Relaxed structures: Fe3Co4NiB4

In Fe3Co4NiB4, one Co atom in 12 (next to 4 B, 2 Co and 9 Fe) was replaced by Al or Cu. All runs used one cell of 36 atoms, in which the atoms and the lattice relaxed.

Fe3Co4NiB4 (Amm2), spin-polarized, relaxed in r2SCAN:
{"group": "Amm2", "cell": {"a": 7.038, "b": 4.158, "c": 7.226}, "sites": [["B", "8f", 0.2445, 0.2492, 0.5012], ["Co", "2a", 0, 0, 0.0887], ["Co", "2b", 0.5, 0, 0.5786], ["Co", "4c", 0.1682, 0, 0.7513], ["Fe", "2b", 0.5, 0, 0.9126], ["Fe", "4c", 0.3327, 0, 0.2487], ["Ni", "2a", 0, 0, 0.4152]]}

Fe3Co4NiB4 (Amm2), spin-polarized, relaxed in HSE06 (doubtful):
{"group": "Amm2", "cell": {"a": 7.207, "b": 4.084, "c": 7.506}, "sites": [["B", "8f", 0.2419, 0.2478, 0.0001], ["Co", "2a", 0, 0, 0.0954], ["Co", "2b", 0.5, 0, 0.5765], ["Co", "4c", 0.1631, 0, 0.7488], ["Fe", "2b", 0.5, 0, 0.9106], ["Fe", "4c", 0.3324, 0, 0.249], ["Ni", "2a", 0, 0, 0.4214]]}

Fe3Co4NiB4 (Amm2), spin-polarized, relaxed in HISS (doubtful):
{"group": "Amm2", "cell": {"a": 7.207, "b": 4.074, "c": 7.539}, "sites": [["B", "8f", 0.2413, 0.2425, 0.9996], ["Co", "2a", 0, 0, 0.0979], ["Co", "2b", 0.5, 0, 0.5755], ["Co", "4c", 0.1619, 0, 0.7474], ["Fe", "2b", 0.5, 0, 0.9099], ["Fe", "4c", 0.3327, 0, 0.2499], ["Ni", "2a", 0, 0, 0.4237]]}

Al substituting for Co (next to 4 B, 2 Co and 9 Fe) in Fe3Co4NiB4 (Amm2), 1 in 12, spin-polarized, relaxed in r2SCAN:
{"group": "Amm2", "cell": {"a": 7.08, "b": 12.522, "c": 7.194}, "sites": [["Al", "2b", 0.5, 0, 0.4066], ["B", "8f", 0.2355, 0.0914, 0.5046], ["B", "8f", 0.2437, 0.0811, 0.9973], ["B", "8f", 0.2441, 0.2493, 0.5011], ["Co", "2a", 0, 0, 0.911], ["Co", "4c", 0.1676, 0, 0.2517], ["Co", "4d", 0, 0.1682, 0.4105], ["Co", "4e", 0.5, 0.167, 0.9211], ["Co", "8f", 0.1683, 0.1678, 0.7521], ["Fe", "2b", 0.5, 0, 0.0718], ["Fe", "4c", 0.3326, 0, 0.7439], ["Fe", "4e", 0.5, 0.1658, 0.587], ["Fe", "8f", 0.3328, 0.1653, 0.2524], ["Ni", "2a", 0, 0, 0.5836], ["Ni", "4d", 0, 0.1655, 0.0843]]}

Al substituting for Co (next to 4 B, 2 Co and 9 Fe) in Fe3Co4NiB4 (Amm2), 1 in 12, spin-polarized, relaxed in PBEsol:
{"group": "Amm2", "cell": {"a": 7.012, "b": 12.508, "c": 7.011}, "sites": [["Al", "2b", 0.5, 0, 0.5952], ["B", "8f", 0.2373, 0.0921, 0.4982], ["B", "8f", 0.2477, 0.2488, 0.4991], ["B", "8f", 0.2483, 0.0812, 0.9992], ["Co", "2a", 0, 0, 0.0863], ["Co", "4c", 0.1686, 0, 0.7462], ["Co", "4d", 0, 0.1692, 0.5857], ["Co", "4e", 0.5, 0.1676, 0.0825], ["Co", "8f", 0.1675, 0.1666, 0.2469], ["Fe", "2b", 0.5, 0, 0.9277], ["Fe", "4c", 0.3346, 0, 0.2562], ["Fe", "4e", 0.5, 0.1647, 0.4146], ["Fe", "8f", 0.336, 0.1672, 0.7497], ["Ni", "2a", 0, 0, 0.4176], ["Ni", "4d", 0, 0.165, 0.9151]]}

Al substituting for Co (next to 4 B, 2 Co and 9 Fe) in Fe3Co4NiB4 (Amm2), 1 in 12, spin-polarized, relaxed in HISS:
{"group": "Amm2", "cell": {"a": 7.142, "b": 12.565, "c": 7.397}, "sites": [["Al", "2b", 0.5, 0, 0.4119], ["B", "8f", 0.236, 0.0958, 0.5051], ["B", "8f", 0.239, 0.2475, 0.5004], ["B", "8f", 0.2398, 0.079, 0.9989], ["Co", "2a", 0, 0, 0.907], ["Co", "4c", 0.166, 0, 0.2599], ["Co", "4d", 0, 0.1681, 0.4048], ["Co", "4e", 0.5, 0.1678, 0.9217], ["Co", "8f", 0.1702, 0.1678, 0.7555], ["Fe", "2b", 0.5, 0, 0.0735], ["Fe", "4c", 0.3303, 0, 0.7447], ["Fe", "4e", 0.5, 0.1694, 0.5908], ["Fe", "8f", 0.3323, 0.1638, 0.2501], ["Ni", "2a", 0, 0, 0.5729], ["Ni", "4d", 0, 0.165, 0.0753]]}

Cu substituting for Co (next to 4 B, 2 Co and 9 Fe) in Fe3Co4NiB4 (Amm2), 1 in 12, spin-polarized, relaxed in r2SCAN:
{"group": "Amm2", "cell": {"a": 7.059, "b": 12.491, "c": 7.216}, "sites": [["B", "8f", 0.2411, 0.0874, 0.5022], ["B", "8f", 0.2432, 0.0832, 0.9964], ["B", "8f", 0.244, 0.2495, 0.5], ["Co", "2a", 0, 0, 0.9112], ["Co", "4c", 0.1676, 0, 0.2488], ["Co", "4d", 0, 0.1669, 0.4113], ["Co", "4e", 0.5, 0.1673, 0.9214], ["Co", "8f", 0.1677, 0.1681, 0.7506], ["Cu", "2b", 0.5, 0, 0.4158], ["Fe", "2b", 0.5, 0, 0.0802], ["Fe", "4c", 0.3329, 0, 0.7482], ["Fe", "4e", 0.5, 0.167, 0.5887], ["Fe", "8f", 0.3331, 0.1654, 0.2514], ["Ni", "2a", 0, 0, 0.5842], ["Ni", "4d", 0, 0.1664, 0.0844]]}

Cu substituting for Co (next to 4 B, 2 Co and 9 Fe) in Fe3Co4NiB4 (Amm2), 1 in 12, spin-polarized, relaxed in PBEsol:
{"group": "Amm2", "cell": {"a": 6.988, "b": 12.499, "c": 7.022}, "sites": [["B", "8f", 0.2427, 0.0873, 0.5003], ["B", "8f", 0.2472, 0.0831, 0.9994], ["B", "8f", 0.2472, 0.2496, 0.5], ["Co", "2a", 0, 0, 0.9147], ["Co", "4c", 0.1676, 0, 0.2504], ["Co", "4d", 0, 0.1676, 0.4148], ["Co", "4e", 0.5, 0.1672, 0.9173], ["Co", "8f", 0.1681, 0.1669, 0.7501], ["Cu", "2b", 0.5, 0, 0.4129], ["Fe", "2b", 0.5, 0, 0.0764], ["Fe", "4c", 0.3358, 0, 0.7487], ["Fe", "4e", 0.5, 0.1667, 0.5874], ["Fe", "8f", 0.3361, 0.1668, 0.2516], ["Ni", "2a", 0, 0, 0.5837], ["Ni", "4d", 0, 0.1661, 0.0849]]}

Cu substituting for Co (next to 4 B, 2 Co and 9 Fe) in Fe3Co4NiB4 (Amm2), 1 in 12, spin-polarized, relaxed in HSE06:
{"group": "Amm2", "cell": {"a": 7.184, "b": 12.334, "c": 7.475}, "sites": [["B", "8f", 0.2414, 0.2498, 0.9996], ["B", "8f", 0.2422, 0.0902, 0.5016], ["B", "8f", 0.2423, 0.0821, 0.0002], ["Co", "2a", 0, 0, 0.9026], ["Co", "4c", 0.1628, 0, 0.2533], ["Co", "4d", 0, 0.167, 0.4059], ["Co", "4e", 0.5, 0.1664, 0.9231], ["Co", "8f", 0.1634, 0.1662, 0.753], ["Cu", "2b", 0.5, 0, 0.4175], ["Fe", "2b", 0.5, 0, 0.0829], ["Fe", "4c", 0.332, 0, 0.7462], ["Fe", "4e", 0.5, 0.1697, 0.5916], ["Fe", "8f", 0.332, 0.1659, 0.2511], ["Ni", "2a", 0, 0, 0.5756], ["Ni", "4d", 0, 0.1661, 0.0794]]}

Cu substituting for Co (next to 4 B, 2 Co and 9 Fe) in Fe3Co4NiB4 (Amm2), 1 in 12, spin-polarized, relaxed in HISS:
{"group": "Amm2", "cell": {"a": 7.175, "b": 12.334, "c": 7.48}, "sites": [["B", "8f", 0.2409, 0.2492, 0.499], ["B", "8f", 0.2412, 0.0803, 0.0039], ["B", "8f", 0.243, 0.09, 0.5015], ["Co", "2a", 0, 0, 0.904], ["Co", "4c", 0.1648, 0, 0.2558], ["Co", "4d", 0, 0.1662, 0.4047], ["Co", "4e", 0.5, 0.1672, 0.9234], ["Co", "8f", 0.1625, 0.1659, 0.7537], ["Cu", "2b", 0.5, 0, 0.4137], ["Fe", "2b", 0.5, 0, 0.0759], ["Fe", "4c", 0.3308, 0, 0.7471], ["Fe", "4e", 0.5, 0.1691, 0.592], ["Fe", "8f", 0.3329, 0.1674, 0.2506], ["Ni", "2a", 0, 0, 0.5743], ["Ni", "4d", 0, 0.1671, 0.0757]]}
